Relaxed structures: Nb

Films of Nb with (111) faces were cut to different thicknesses. Each has the bulk's composition, and bare surfaces. The in-plane lattice was held at the bulk's, and all atoms relaxed.

The (111) surface of Nb (Im-3m), 4.8 Å film, relaxed in PBEsol (Quantum ESPRESSO):
5
Lattice="4.6215 0 0 -2.3108 4.0024 0 0 0 16.809" pbc="T T F"
Nb 0 2.668 6.754
Nb 2.311 1.334 7.554
Nb 0 0 8.404
Nb 0 2.668 9.255
Nb 2.311 1.334 10.055

The (111) surface of Nb (Im-3m), 5.7 Å film, relaxed in PBEsol (Quantum ESPRESSO):
6
Lattice="4.6215 0 0 -2.3108 4.0024 0 0 0 17.7612" pbc="T T F"
Nb 0 2.668 6.812
Nb 2.311 1.334 7.559
Nb 0 0 8.348
Nb 0 2.668 9.413
Nb 2.311 1.334 10.203
Nb 0 0 10.949

The (111) surface of Nb (Im-3m), 6.7 Å film, relaxed in PBEsol (Quantum ESPRESSO):
7
Lattice="4.6215 0 0 -2.3108 4.0024 0 0 0 18.7134" pbc="T T F"
Nb 0 2.668 6.859
Nb 2.311 1.334 7.538
Nb 0 0 8.365
Nb 0 2.668 9.357
Nb 2.311 1.334 10.348
Nb 0 0 11.176
Nb 0 2.668 11.855

The (111) surface of Nb (Im-3m), 7.6 Å film, relaxed in PBEsol (Quantum ESPRESSO):
8
Lattice="4.6215 0 0 -2.3108 4.0024 0 0 0 19.6657" pbc="T T F"
Nb 0 2.668 6.838
Nb 2.311 1.334 7.522
Nb 0 0 8.339
Nb 0 2.668 9.419
Nb 2.311 1.334 10.247
Nb 0 0 11.327
Nb 0 2.668 12.144
Nb 2.311 1.334 12.828
